Relaxed structures: Ni2PbO4

In Ni2PbO4, every Ni atom was replaced by Mg, Fe or Zn. Each began in the structure of Ni2PbO4, and the atoms and the lattice relaxed within its symmetry.

Ni2PbO4 (Fd-3m), spin-polarized, relaxed in PBEsol+U (VASP):
{"group": "Fd-3m", "origin": 2, "cell": {"a": 8.617}, "sites": [["Ni", "16c", 0, 0, 0], ["O", "32e", 0.015, 0.015, 0.235], ["Pb", "8b", 0.125, 0.125, 0.625]]}

Ni2PbO4 (Fd-3m), spin-polarized, relaxed in HSE12 (our DFT code):
{"group": "Fd-3m", "origin": 2, "cell": {"a": 8.657}, "sites": [["Ni", "16c", 0, 0, 0], ["O", "32e", 0.012, 0.012, 0.238], ["Pb", "8b", 0.125, 0.125, 0.625]]}

Mg2PbO4 (Fd-3m), relaxed in r2SCAN (our DFT code):
{"group": "Fd-3m", "origin": 2, "cell": {"a": 8.737}, "sites": [["Mg", "16c", 0, 0, 0], ["O", "32e", 0.0121, 0.0121, 0.2379], ["Pb", "8b", 0.125, 0.125, 0.625]]}

Mg2PbO4 (Fd-3m), relaxed in PBEsol (our DFT code):
{"group": "Fd-3m", "origin": 2, "cell": {"a": 8.748}, "sites": [["Mg", "16c", 0, 0, 0], ["O", "32e", 0.0122, 0.0122, 0.2378], ["Pb", "8b", 0.125, 0.125, 0.625]]}

Mg2PbO4 (Fd-3m), relaxed in PBEsol+U (VASP):
{"group": "Fd-3m", "origin": 2, "cell": {"a": 8.741}, "sites": [["Mg", "16c", 0, 0, 0], ["O", "32e", 0.0124, 0.0124, 0.2376], ["Pb", "8b", 0.125, 0.125, 0.625]]}

Mg2PbO4 (Fd-3m), relaxed in HSE06 (our DFT code):
{"group": "Fd-3m", "origin": 2, "cell": {"a": 8.72}, "sites": [["Mg", "16c", 0, 0, 0], ["O", "32e", 0.0112, 0.0112, 0.2388], ["Pb", "8b", 0.125, 0.125, 0.625]]}

Fe2PbO4 (Fd-3m), spin-polarized, not the ground state, relaxed in PBEsol (our DFT code):
{"group": "Fd-3m", "origin": 2, "cell": {"a": 8.899}, "sites": [["Fe", "16c", 0, 0, 0], ["O", "32e", 0.0196, 0.0196, 0.2304], ["Pb", "8b", 0.125, 0.125, 0.625]]}

Fe2PbO4 (Fd-3m), spin-polarized, not the ground state, relaxed in PBEsol+U (VASP):
{"group": "Fd-3m", "origin": 2, "cell": {"a": 8.96}, "sites": [["Fe", "16c", 0, 0, 0], ["O", "32e", 0.0224, 0.0224, 0.2276], ["Pb", "8b", 0.125, 0.125, 0.625]]}

Fe2PbO4 (Fd-3m), spin-polarized, not the ground state, relaxed in HSE06 (our DFT code):
{"group": "Fd-3m", "origin": 2, "cell": {"a": 9.007}, "sites": [["Fe", "16c", 0, 0, 0], ["O", "32e", 0.0221, 0.0221, 0.2279], ["Pb", "8b", 0.125, 0.125, 0.625]]}

Zn2PbO4 (Fd-3m), relaxed in r2SCAN (our DFT code):
{"group": "Fd-3m", "origin": 2, "cell": {"a": 8.797}, "sites": [["O", "32e", 0.012, 0.012, 0.238], ["Pb", "8b", 0.125, 0.125, 0.625], ["Zn", "16c", 0, 0, 0]]}

Zn2PbO4 (Fd-3m), relaxed in PBEsol (our DFT code):
{"group": "Fd-3m", "origin": 2, "cell": {"a": 8.793}, "sites": [["O", "32e", 0.0125, 0.0125, 0.2375], ["Pb", "8b", 0.125, 0.125, 0.625], ["Zn", "16c", 0, 0, 0]]}

Zn2PbO4 (Fd-3m), relaxed in PBEsol+U (VASP):
{"group": "Fd-3m", "origin": 2, "cell": {"a": 8.698}, "sites": [["O", "32e", 0.0135, 0.0135, 0.2365], ["Pb", "8b", 0.125, 0.125, 0.625], ["Zn", "16c", 0, 0, 0]]}

Zn2PbO4 (Fd-3m), relaxed in HSE12 (our DFT code):
{"group": "Fd-3m", "origin": 2, "cell": {"a": 8.767}, "sites": [["O", "32e", 0.0103, 0.0103, 0.2397], ["Pb", "8b", 0.125, 0.125, 0.625], ["Zn", "16c", 0, 0, 0]]}

Zn2PbO4 (Fd-3m), relaxed in HSE06 (our DFT code):
{"group": "Fd-3m", "origin": 2, "cell": {"a": 8.796}, "sites": [["O", "32e", 0.0105, 0.0105, 0.2395], ["Pb", "8b", 0.125, 0.125, 0.625], ["Zn", "16c", 0, 0, 0]]}

Zn2PbO4 (Fd-3m), held on the lattice of Ni2PbO4, relaxed in r2SCAN (our DFT code):
{"group": "Fd-3m", "origin": 2, "cell": {"a": 8.678}, "sites": [["O", "32e", 0.0122, 0.0122, 0.2378], ["Pb", "8b", 0.125, 0.125, 0.625], ["Zn", "16c", 0, 0, 0]]}

Zn2PbO4 (Fd-3m), held on the lattice of Ni2PbO4, relaxed in PBEsol (our DFT code):
{"group": "Fd-3m", "origin": 2, "cell": {"a": 8.666}, "sites": [["O", "32e", 0.0127, 0.0127, 0.2373], ["Pb", "8b", 0.125, 0.125, 0.625], ["Zn", "16c", 0, 0, 0]]}

Zn2PbO4 (Fd-3m), held on the lattice of Ni2PbO4, relaxed in PBEsol+U (VASP):
{"group": "Fd-3m", "origin": 2, "cell": {"a": 8.617}, "sites": [["O", "32e", 0.0137, 0.0137, 0.2363], ["Pb", "8b", 0.125, 0.125, 0.625], ["Zn", "16c", 0, 0, 0]]}

Zn2PbO4 (Fd-3m), held on the lattice of Ni2PbO4, relaxed in HSE06 (our DFT code):
{"group": "Fd-3m", "origin": 2, "cell": {"a": 8.675}, "sites": [["O", "32e", 0.0108, 0.0108, 0.2392], ["Pb", "8b", 0.125, 0.125, 0.625], ["Zn", "16c", 0, 0, 0]]}
